Relaxed structures from a DFT study of P on Si's site in HfSiO4 (I41/amd)

They can include metastable forms and reference structures, such as a clean host or a free molecule. Learned potentials proposed many of the starting structures, and made any amorphous part.

A periodic cell (Hf42O168PSi41, charge -1), relaxed in r2SCAN:
252
Lattice="-13.1625 0 5.9708 -6.5812 -13.1625 0 3.2906 3.2906 14.927" pbc="T T T"
O -4.52 -8.236 0.326
Si -3.294 -4.942 0.744
O -6.7 -12.696 1.155
O -6.7 -10.336 1.154
P -7.569 -11.516 1.764
O -3.296 -6.16 1.821
O -3.29 -3.724 1.82
O -10.018 -12.767 1.85
Si -6.585 -4.938 2.234
Hf -3.314 -1.635 2.242
O -7.808 -8.238 2.644
O -5.377 -8.227 2.633
O -1.228 -1.633 2.642
O -5.379 -1.67 2.654
O -7.794 -11.515 3.309
O -7.799 -4.934 3.315
O -5.366 -4.935 3.31
O -11.985 -11.519 3.373
Si -6.586 -8.23 3.721
Hf -9.871 -4.935 3.731
Hf -3.29 -4.934 3.722
Si -6.591 -1.651 3.736
Hf -9.949 -11.516 3.774
O -9.877 -7.002 4.148
O -3.288 -7 4.144
O -9.877 -2.861 4.146
O -3.294 -2.864 4.142
O -9.888 -9.435 4.16
O -3.307 -0.432 4.158
O -13.173 -9.441 4.817
O -6.598 -9.421 4.818
O -13.172 -7.01 4.817
O -6.578 -7.001 4.791
O -6.59 -2.866 4.814
O -6.591 -0.433 4.814
O -0.021 -0.449 4.817
Hf -6.462 -11.516 5.11
Hf -13.185 -11.519 5.248
Si -9.874 -8.215 5.231
Hf -13.164 -4.94 5.227
Hf -6.581 -4.942 5.223
Si -3.295 -1.653 5.227
Si -9.88 -1.642 5.224
O -17.687 -11.517 5.622
O -15.26 -11.518 5.641
O -8.65 -11.515 5.589
O -11.091 -4.931 5.641
O -8.657 -4.933 5.636
O -4.506 -4.928 5.629
O -2.07 -4.928 5.629
O -11.092 -11.514 5.658
O -15.243 -8.225 6.304
O -11.091 -8.217 6.309
O -8.658 -8.206 6.307
O -4.49 -8.225 6.302
O -4.513 -1.651 6.305
O -2.08 -1.66 6.306
O -11.103 -1.637 6.296
O -8.664 -1.646 6.303
Si -16.487 -11.517 6.726
Si -9.831 -11.513 6.7
Hf -13.165 -8.228 6.724
Hf -6.574 -8.247 6.706
Si -9.872 -4.929 6.718
Si -3.287 -4.928 6.706
Hf -13.172 -1.644 6.718
Hf -6.588 -1.647 6.719
O -13.163 -10.301 7.129
O -6.56 -10.283 7.136
O -6.575 -6.155 7.12
O -13.16 -6.147 7.128
O -13.174 -3.714 7.128
O -6.58 -3.721 7.128
O -6.583 0.429 7.127
O 0.018 0.41 7.137
O -16.465 -10.29 7.783
O -9.844 -10.297 7.787
O -9.871 -6.147 7.798
O -3.282 -6.145 7.78
O -9.875 -3.711 7.795
O -3.29 -3.715 7.791
O -9.884 0.419 7.784
O -3.265 0.433 7.785
Si -13.162 -11.517 8.216
Si -6.562 -11.517 8.183
Hf -16.456 -8.245 8.215
Hf -9.858 -8.225 8.21
Hf -3.265 -8.228 8.189
Si -13.162 -4.932 8.208
Si -6.578 -4.941 8.203
Hf -9.877 -1.626 8.215
Hf -3.286 -1.637 8.204
O -14.371 -8.219 8.62
O -11.938 -8.225 8.623
O -7.782 -8.219 8.614
O -5.341 -8.219 8.618
O -7.795 -1.651 8.619
O -1.214 -1.651 8.622
O -11.96 -1.643 8.604
O -5.362 -1.643 8.62
O -14.357 -11.517 9.299
O -11.921 -11.516 9.271
O -14.379 -4.937 9.283
O -11.944 -4.933 9.284
O -7.795 -4.936 9.282
O -5.359 -4.937 9.279
O -1.196 1.642 9.278
O 1.234 1.643 9.278
O -18.466 -11.515 9.446
Hf -16.557 -11.518 9.726
Hf -9.855 -11.512 9.693
Si -13.155 -8.223 9.702
Si -6.563 -8.225 9.69
Hf -9.868 -4.936 9.699
Hf -3.286 -4.928 9.683
Si -13.17 -1.641 9.692
Si -6.579 -1.647 9.699
Si 0.004 -1.647 9.698
O -16.436 -9.426 10.114
O -9.852 -9.439 10.114
O -9.856 -7.01 10.117
O -3.247 -6.999 10.075
O -9.877 -2.871 10.118
O -3.288 -2.858 10.109
O -9.861 -0.447 10.115
O -3.287 -0.426 10.108
O -13.145 -9.435 10.784
O -6.573 -9.445 10.762
O -13.153 -7.003 10.777
O -6.576 -7.004 10.764
O -13.16 -2.869 10.763
O -6.578 -2.865 10.776
O -6.569 -0.435 10.783
O 0.006 -0.433 10.78
Si -3.258 -8.22 11.138
Hf -13.167 -11.514 11.173
Si -16.437 -8.219 11.193
Si -9.861 -8.227 11.199
Hf -13.158 -4.931 11.194
Hf -6.579 -4.939 11.189
Si -9.868 -1.653 11.197
Si -3.288 -1.641 11.188
Hf 0.006 1.648 11.177
O -15.192 -11.524 11.638
O -11.083 -4.945 11.608
O -8.654 -4.931 11.604
O -4.499 -4.936 11.595
O -2.07 -4.925 11.597
O -2.067 1.64 11.598
O 2.082 1.647 11.602
O -4.498 1.653 11.6
O -17.633 -11.525 11.711
O -4.476 -8.218 12.194
O -15.219 -8.216 12.273
O -11.072 -8.224 12.275
O -8.646 -8.228 12.284
O -8.651 -1.657 12.276
O -11.081 -1.647 12.28
O -4.502 -1.647 12.27
O -2.073 -1.645 12.269
Hf -13.127 -8.227 12.691
Hf -6.577 -8.228 12.676
Si -9.866 -4.943 12.688
Si -3.285 -4.925 12.676
Hf -13.163 -1.624 12.677
Hf -6.58 -1.641 12.684
Hf 0.001 -1.647 12.685
Si -9.807 1.638 12.722
Si -3.284 1.65 12.679
O -13.139 -10.297 13.105
O -6.593 -10.321 13.07
O -13.152 -6.148 13.097
O -6.595 -6.132 13.073
O -13.156 -3.714 13.093
O -6.569 -3.711 13.099
O -6.563 0.424 13.105
O 0.01 0.416 13.098
O -3.269 -6.147 13.749
O -16.395 -10.303 13.79
O -9.848 -10.302 13.769
O -9.851 -6.156 13.772
O -9.874 -3.724 13.765
O -3.297 -3.717 13.765
O -9.817 0.421 13.801
O -3.291 0.429 13.756
Hf -3.26 -8.224 14.054
Hf -9.776 -8.229 14.204
Si -13.154 -4.929 14.173
Si -6.589 -4.934 14.172
Hf -9.868 -1.65 14.185
Hf -3.292 -1.64 14.174
Si -6.564 1.645 14.176
Si -0.007 1.643 14.167
O -5.361 -8.227 14.383
O -14.342 -8.221 14.583
O -11.9 -8.224 14.597
O -7.702 -8.226 14.625
O -11.938 -1.652 14.597
O -1.22 -1.652 14.591
O -7.794 -1.65 14.595
O -5.361 -1.647 14.593
O -1.222 1.614 15.248
O -5.372 -4.962 15.253
O -14.372 -4.928 15.251
O -11.94 -4.933 15.256
O -7.804 -4.907 15.252
O -7.774 1.642 15.266
O -5.348 1.643 15.258
O 1.209 1.671 15.25
Si -13.124 -8.224 15.663
Si -6.38 -8.226 15.725
Hf -9.868 -4.939 15.672
Hf -3.299 -4.935 15.673
Si -6.578 -1.647 15.673
Hf -9.859 1.64 15.673
Hf -3.283 1.644 15.67
O -16.411 -9.445 16.058
O -9.851 -9.447 16.1
O -9.852 -7.01 16.101
O -9.872 -2.867 16.087
O -3.302 -2.868 16.083
O -9.868 -0.435 16.098
O -3.293 -0.434 16.078
O -13.142 -9.441 16.746
O -13.144 -7.008 16.746
O -6.729 -6.977 16.78
O -13.159 -2.863 16.752
O -6.578 -2.861 16.753
O -6.577 -0.43 16.753
Si -9.868 -8.229 17.175
Hf -13.161 -4.937 17.159
Hf -6.604 -4.947 17.174
Si -9.871 -1.653 17.168
Hf -6.576 1.647 17.159
O -11.096 -4.938 17.582
O -8.67 -4.915 17.584
O -8.648 1.637 17.576
O -4.513 1.643 17.581
O -15.213 -8.22 18.204
O -11.097 -8.227 18.244
O -11.086 -1.655 18.248
O -8.656 -1.651 18.25
Hf -13.144 -8.227 18.656
Si -9.883 -4.934 18.664
Si -9.867 1.637 18.651
O -13.167 -6.153 19.068
O -13.167 -3.722 19.072
O -6.585 2.863 19.068
O -9.88 0.428 19.738
O -9.85 2.86 19.722
Si -13.169 -4.939 20.151
O -11.948 -1.65 20.564

A periodic cell (Hf42O168PSi41, charge -3), relaxed in r2SCAN:
252
Lattice="-13.1625 0 5.9708 -6.5812 -13.1625 0 3.2906 3.2906 14.927" pbc="T T T"
O -4.495 -8.247 0.342
Si -3.286 -4.93 0.743
O -6.855 -12.837 0.757
O -6.392 -10.399 1.163
O -9.853 -12.739 1.795
O -3.283 -6.14 1.824
O -3.296 -3.71 1.819
P -5.704 -11.691 2.098
Si -6.578 -4.963 2.226
Hf -3.265 -1.615 2.222
O -5.358 -1.635 2.647
O -1.225 -1.631 2.626
O -7.793 -8.241 2.654
O -5.349 -8.209 2.683
O -11.972 -11.512 3.337
O -7.797 -4.934 3.307
O -5.364 -4.926 3.311
O -7.888 -11.367 3.502
O -5.192 -10.92 3.493
Si -6.582 -8.2 3.74
Hf -9.868 -4.934 3.721
Hf -3.294 -4.914 3.715
Si -6.572 -1.637 3.729
Hf -9.791 -11.501 3.781
O -9.876 -2.876 4.135
O -3.291 -2.856 4.145
O -3.295 -0.43 4.142
O -9.913 -9.408 4.163
O -9.867 -6.99 4.152
O -3.288 -6.957 4.167
O -13.193 -9.433 4.822
O -13.154 -7.004 4.803
O -6.585 -6.955 4.793
O -6.563 -2.856 4.803
O -6.606 -0.429 4.819
O 0.033 -0.41 4.799
O -6.64 -9.335 4.892
Hf -6.66 -11.447 5.06
Hf -13.274 -11.51 5.247
Si -9.887 -8.202 5.237
Hf -13.161 -4.937 5.23
Hf -6.578 -4.919 5.219
Si -9.856 -1.646 5.204
Si -3.296 -1.636 5.219
O -17.694 -11.554 5.478
O -11.083 -4.935 5.63
O -8.651 -4.922 5.638
O -4.508 -4.913 5.638
O -2.07 -4.908 5.64
O -15.358 -11.518 5.682
O -11.165 -11.511 5.69
O -8.7 -11.517 5.752
O -15.225 -8.174 6.292
O -11.102 -8.202 6.316
O -8.68 -8.189 6.328
O -4.494 -8.2 6.308
O -8.638 -1.683 6.28
O -11.071 -1.594 6.274
O -4.511 -1.637 6.304
O -2.083 -1.633 6.303
Hf -13.176 -1.588 6.619
Hf -13.174 -8.223 6.724
Hf -6.591 -8.22 6.717
Si -9.871 -4.921 6.714
Si -3.291 -4.916 6.714
Hf -6.589 -1.631 6.718
Si -9.951 -11.508 6.754
Si -16.744 -11.538 6.852
O -6.605 -10.269 7.137
O -13.153 -6.157 7.133
O -6.584 -6.136 7.131
O -13.175 -3.739 7.095
O -6.574 -3.706 7.13
O -0.018 0.413 7.136
O -13.189 -10.284 7.153
O -6.608 0.429 7.161
O -9.92 -10.285 7.835
O -16.3 -10.242 7.818
O -9.877 -6.135 7.801
O -3.296 -6.132 7.793
O -9.872 -3.709 7.793
O -3.297 -3.706 7.799
O -9.637 0.386 7.838
O -3.343 0.436 7.839
Si -13.167 -11.504 8.222
Si -6.598 -11.511 8.169
Hf -16.433 -8.242 8.227
Hf -9.878 -8.215 8.217
Hf -3.294 -8.22 8.209
Si -13.165 -4.923 8.195
Si -6.583 -4.922 8.208
Hf -9.868 -1.599 8.205
Hf -3.29 -1.631 8.21
O -14.356 -8.172 8.623
O -11.936 -8.212 8.642
O -7.809 -8.208 8.63
O -5.371 -8.215 8.621
O -11.947 -1.653 8.565
O -7.787 -1.675 8.63
O -1.226 -1.651 8.619
O -5.358 -1.645 8.632
O -11.935 -11.506 9.294
O -14.376 -4.921 9.283
O -11.95 -4.918 9.281
O -7.799 -4.919 9.288
O -5.369 -4.923 9.29
O -1.224 1.648 9.277
O 1.205 1.649 9.252
O -14.325 -11.477 9.354
Hf -9.871 -11.508 9.711
Si -13.155 -8.196 9.714
Si -6.586 -8.222 9.699
Hf -9.879 -4.91 9.692
Hf -3.293 -4.936 9.702
Si -0.005 -1.652 9.688
Si -13.154 -1.588 9.65
Si -6.576 -1.646 9.706
Hf -16.395 -11.443 9.765
O -9.866 -9.429 10.133
O -9.873 -6.99 10.123
O -3.321 -7.014 10.082
O -3.293 -2.863 10.118
O -9.875 -2.848 10.119
O -9.892 -0.405 10.137
O -3.286 -0.428 10.132
O -16.294 -9.372 10.161
O -13.16 -2.824 10.742
O -13.153 -9.409 10.8
O -6.593 -9.445 10.766
O -13.158 -6.978 10.791
O -6.594 -7.002 10.773
O -6.576 -2.859 10.791
O -6.574 -0.427 10.783
O -0.009 -0.434 10.763
Hf -13.145 -11.499 11.194
Si -16.422 -8.166 11.218
Si -9.871 -8.208 11.202
Si -3.303 -8.234 11.166
Hf -13.167 -4.892 11.182
Hf -6.585 -4.934 11.2
Si -3.289 -1.65 11.2
Si -9.876 -1.629 11.195
Hf 0 1.643 11.159
O -17.66 -11.534 11.634
O -15.207 -11.508 11.647
O -2.087 -4.955 11.601
O -11.092 -4.921 11.605
O -8.661 -4.923 11.604
O -4.513 -4.942 11.604
O -4.496 1.648 11.61
O -2.07 1.648 11.607
O -4.538 -8.228 12.221
O -15.223 -8.16 12.314
O -11.086 -8.207 12.281
O -8.659 -8.215 12.283
O -11.081 -1.653 12.286
O -4.507 -1.655 12.275
O -2.071 -1.658 12.274
O -8.65 -1.64 12.27
Hf -13.155 -8.201 12.702
Hf -6.588 -8.219 12.694
Si -3.3 -4.952 12.695
Si -9.876 -4.935 12.684
Hf -13.164 -1.6 12.652
Hf -6.577 -1.642 12.688
Hf -0.001 -1.647 12.678
Si -9.877 1.643 12.691
Si -3.281 1.638 12.693
O -13.136 -10.286 13.098
O -6.571 -10.306 13.082
O -13.158 -6.129 13.103
O -6.614 -6.133 13.08
O -13.165 -3.697 13.085
O -6.572 -3.714 13.11
O -6.558 0.432 13.094
O -0.024 0.424 13.067
O -16.445 -10.295 13.762
O -9.874 -10.303 13.766
O -9.876 -6.152 13.764
O -3.327 -6.163 13.771
O -9.868 -3.723 13.764
O -3.281 -3.727 13.756
O -9.855 0.424 13.772
O -3.287 0.417 13.764
Hf -3.335 -8.306 14.147
Hf -9.873 -8.231 14.198
Si -13.163 -4.908 14.174
Si -6.577 -4.939 14.186
Hf -9.877 -1.654 14.175
Hf -3.283 -1.682 14.191
Si -0.016 1.633 14.154
Si -6.564 1.652 14.166
O -5.434 -8.125 14.526
O -14.381 -8.218 14.604
O -11.951 -8.215 14.589
O -7.826 -8.234 14.613
O -11.946 -1.655 14.589
O -7.794 -1.651 14.587
O -5.363 -1.654 14.588
O -1.211 -1.639 14.589
O -7.788 1.649 15.224
O 1.195 1.572 15.219
O -1.231 1.652 15.236
O -5.363 -4.966 15.264
O -14.383 -4.918 15.251
O -11.946 -4.914 15.253
O -7.802 -4.933 15.256
O -5.353 1.638 15.252
Hf -9.874 1.627 15.631
Si -13.162 -8.221 15.681
Si -6.578 -8.211 15.678
Hf -3.27 -5.083 15.704
Hf -9.872 -4.949 15.675
Si -6.577 -1.659 15.668
Hf -3.282 1.638 15.678
O -16.471 -9.459 16.065
O -9.899 -9.445 16.095
O -9.896 -7.015 16.093
O -9.868 -2.88 16.078
O -3.28 -2.891 16.081
O -9.878 -0.462 16.057
O -3.287 -0.446 16.08
O -13.155 -9.456 16.728
O -13.148 -6.992 16.737
O -6.612 -6.993 16.749
O -13.169 -2.864 16.746
O -6.579 -2.874 16.746
O -6.569 -0.438 16.739
Hf -6.571 1.647 17.145
Si -9.877 -8.23 17.19
Hf -6.574 -4.96 17.177
Hf -13.169 -4.944 17.172
Si -9.871 -1.662 17.155
O -8.643 1.534 17.48
O -11.092 1.559 17.503
O -11.091 -4.927 17.577
O -8.663 -4.937 17.578
O -4.495 1.626 17.572
O -15.229 -8.201 18.157
O -11.092 -1.661 18.226
O -8.65 -1.658 18.226
O -11.112 -8.225 18.259
Si -9.855 1.562 18.556
Hf -13.178 -8.228 18.706
Si -9.876 -4.938 18.661
O -6.561 2.829 19.019
O -13.156 -6.125 19.056
O -13.179 -3.71 19.071
O -9.809 2.834 19.495
O -9.864 0.39 19.678
Si -13.159 -4.929 20.155
O -11.949 -1.646 20.549

A periodic cell (Hf42O168PSi41, charge -2, atomic moments summing to 0.6 μB), relaxed in r2SCAN:
252
Lattice="-13.1625 0 5.9708 -6.5812 -13.1625 0 3.2906 3.2906 14.927" pbc="T T T"
O -4.497 -8.243 0.336
Si -3.283 -4.932 0.743
O -6.675 -12.755 0.873
O -6.429 -10.383 1.163
O -9.853 -12.745 1.8
O -3.284 -6.146 1.823
O -3.286 -3.712 1.817
P -5.711 -11.657 1.948
Si -6.574 -4.956 2.232
Hf -3.272 -1.623 2.232
O -7.787 -8.236 2.645
O -5.359 -1.643 2.647
O -1.211 -1.628 2.624
O -5.349 -8.226 2.672
O -11.958 -11.519 3.334
O -7.794 -4.937 3.31
O -5.359 -4.931 3.312
O -7.842 -11.497 3.479
O -5.269 -11.101 3.457
Si -6.58 -8.214 3.735
Hf -9.865 -4.94 3.723
Hf -3.288 -4.923 3.716
Si -6.573 -1.643 3.731
Hf -9.763 -11.513 3.765
O -9.873 -2.876 4.136
O -3.283 -2.863 4.144
O -3.298 -0.438 4.142
O -9.884 -9.421 4.155
O -9.866 -7 4.151
O -3.285 -6.978 4.157
O -13.187 -9.438 4.823
O -13.155 -7.009 4.806
O -6.58 -6.973 4.792
O -6.565 -2.862 4.805
O -6.599 -0.435 4.821
O 0.051 -0.42 4.8
O -6.629 -9.363 4.873
Hf -6.666 -11.471 5.103
Hf -13.238 -11.517 5.241
Si -9.88 -8.214 5.233
Hf -13.156 -4.943 5.226
Hf -6.575 -4.927 5.222
Si -9.855 -1.65 5.208
Si -3.292 -1.644 5.221
O -17.682 -11.531 5.47
O -11.081 -4.938 5.631
O -8.65 -4.93 5.635
O -4.503 -4.921 5.634
O -2.068 -4.919 5.635
O -15.344 -11.529 5.68
O -11.158 -11.515 5.687
O -8.7 -11.502 5.742
O -15.227 -8.192 6.298
O -11.099 -8.215 6.311
O -8.675 -8.201 6.326
O -4.498 -8.209 6.304
O -8.641 -1.68 6.288
O -11.075 -1.607 6.276
O -4.506 -1.646 6.307
O -2.075 -1.635 6.301
Hf -13.168 -1.611 6.649
Hf -13.169 -8.226 6.723
Hf -6.59 -8.225 6.716
Si -9.868 -4.929 6.714
Si -3.286 -4.922 6.711
Hf -6.583 -1.638 6.72
Si -16.679 -11.547 6.804
Si -9.947 -11.508 6.754
O -6.602 -10.273 7.145
O -13.154 -6.15 7.129
O -6.58 -6.142 7.129
O -13.158 -3.723 7.11
O -6.572 -3.713 7.13
O -0.02 0.416 7.135
O -13.186 -10.29 7.15
O -6.604 0.425 7.156
O -16.352 -10.264 7.815
O -9.92 -10.289 7.836
O -9.874 -6.141 7.8
O -3.289 -6.139 7.788
O -9.872 -3.714 7.792
O -3.289 -3.712 7.796
O -9.669 0.389 7.841
O -3.334 0.432 7.833
Si -13.17 -11.51 8.221
Si -6.598 -11.514 8.181
Hf -16.434 -8.242 8.219
Hf -9.876 -8.218 8.218
Hf -3.295 -8.223 8.197
Si -13.158 -4.924 8.2
Si -6.58 -4.928 8.208
Hf -9.855 -1.619 8.209
Hf -3.287 -1.637 8.212
O -14.362 -8.191 8.626
O -11.939 -8.215 8.636
O -7.808 -8.213 8.63
O -5.368 -8.217 8.621
O -7.784 -1.675 8.632
O -1.221 -1.65 8.62
O -11.94 -1.612 8.575
O -5.354 -1.647 8.631
O -14.339 -11.486 9.346
O -11.941 -11.512 9.296
O -14.373 -4.926 9.283
O -11.944 -4.926 9.285
O -7.796 -4.926 9.288
O -5.364 -4.931 9.289
O -1.225 1.645 9.283
O 1.207 1.642 9.262
Hf -9.875 -11.513 9.711
Si -13.156 -8.206 9.712
Si -6.586 -8.223 9.698
Hf -9.872 -4.922 9.694
Hf -3.289 -4.933 9.695
Si -0.001 -1.652 9.692
Si -13.151 -1.605 9.665
Si -6.571 -1.65 9.708
Hf -16.405 -11.479 9.761
O -16.358 -9.402 10.145
O -9.867 -9.435 10.133
O -9.872 -6.998 10.124
O -3.31 -7.012 10.081
O -9.874 -2.857 10.118
O -3.288 -2.864 10.118
O -9.879 -0.42 10.138
O -3.284 -0.43 10.131
O -13.155 -2.838 10.746
O -13.152 -9.421 10.796
O -6.59 -9.446 10.769
O -13.157 -6.988 10.789
O -6.591 -7.005 10.776
O -6.57 -2.863 10.791
O -6.572 -0.431 10.786
O -0.006 -0.435 10.771
Hf -13.148 -11.508 11.195
Si -16.433 -8.189 11.208
Si -9.872 -8.215 11.203
Si -3.305 -8.233 11.155
Hf -13.161 -4.906 11.187
Hf -6.581 -4.937 11.197
Si -3.286 -1.651 11.2
Si -9.87 -1.643 11.2
Hf -0.003 1.641 11.165
O -17.664 -11.532 11.626
O -15.216 -11.515 11.64
O -11.087 -4.93 11.607
O -8.655 -4.931 11.607
O -4.508 -4.94 11.605
O -2.079 -4.949 11.602
O -4.498 1.647 11.614
O -2.071 1.645 11.61
O -4.533 -8.226 12.22
O -15.226 -8.188 12.296
O -11.086 -8.215 12.282
O -8.657 -8.22 12.283
O -11.077 -1.66 12.289
O -8.648 -1.65 12.275
O -4.503 -1.655 12.278
O -2.069 -1.656 12.277
Hf -13.155 -8.21 12.697
Hf -6.591 -8.223 12.688
Si -9.871 -4.939 12.687
Si -3.293 -4.944 12.69
Hf -13.156 -1.612 12.664
Hf -6.575 -1.646 12.689
Hf 0.003 -1.648 12.68
Si -9.881 1.638 12.691
Si -3.283 1.639 12.694
O -13.144 -10.294 13.101
O -6.579 -10.305 13.084
O -13.158 -6.137 13.102
O -6.597 -6.143 13.089
O -13.161 -3.704 13.087
O -6.572 -3.72 13.108
O -6.564 0.428 13.098
O -0.009 0.424 13.081
O -16.448 -10.301 13.762
O -9.869 -10.304 13.77
O -9.871 -6.155 13.768
O -3.313 -6.159 13.768
O -9.864 -3.727 13.768
O -3.279 -3.729 13.765
O -9.859 0.421 13.773
O -3.285 0.419 13.766
Hf -3.324 -8.27 14.101
Hf -9.869 -8.23 14.196
Si -13.159 -4.916 14.174
Si -6.574 -4.94 14.185
Hf -9.871 -1.658 14.182
Hf -3.282 -1.67 14.188
Si -6.569 1.647 14.173
Si -0.008 1.639 14.162
O -5.401 -8.178 14.538
O -14.38 -8.223 14.597
O -11.949 -8.221 14.59
O -7.805 -8.23 14.609
O -11.942 -1.651 14.592
O -7.791 -1.653 14.59
O -5.359 -1.654 14.591
O -1.208 -1.642 14.589
O -7.791 1.644 15.239
O -1.221 1.646 15.245
O 1.212 1.618 15.228
O -5.356 -4.958 15.26
O -14.378 -4.923 15.253
O -11.943 -4.923 15.254
O -7.794 -4.939 15.26
O -5.355 1.638 15.255
Hf -9.875 1.628 15.64
Si -13.162 -8.225 15.677
Si -6.563 -8.22 15.678
Hf -3.273 -5.019 15.696
Hf -9.868 -4.947 15.677
Si -6.575 -1.658 15.671
Hf -3.282 1.637 15.679
O -16.474 -9.456 16.057
O -9.887 -9.446 16.091
O -9.885 -7.018 16.091
O -9.865 -2.877 16.083
O -3.277 -2.886 16.084
O -9.87 -0.453 16.071
O -3.285 -0.446 16.08
O -13.155 -9.456 16.732
O -13.154 -6.998 16.738
O -6.578 -7 16.747
O -13.164 -2.865 16.748
O -6.575 -2.874 16.748
O -6.573 -0.438 16.744
Si -9.865 -8.232 17.187
Hf -6.573 -4.958 17.177
Hf -13.161 -4.941 17.169
Si -9.867 -1.661 17.16
Hf -6.573 1.643 17.151
O -11.094 1.581 17.522
O -8.652 1.585 17.52
O -11.085 -4.932 17.576
O -8.656 -4.943 17.581
O -4.496 1.629 17.573
O -15.241 -8.224 18.167
O -11.087 -1.656 18.234
O -8.649 -1.657 18.235
O -11.099 -8.228 18.258
Si -9.871 1.587 18.59
Hf -13.163 -8.229 18.68
Si -9.873 -4.942 18.661
O -6.563 2.833 19.03
O -13.151 -6.131 19.054
O -13.169 -3.712 19.073
O -9.881 2.833 19.591
O -9.863 0.401 19.7
Si -13.156 -4.933 20.152
O -11.942 -1.644 20.555
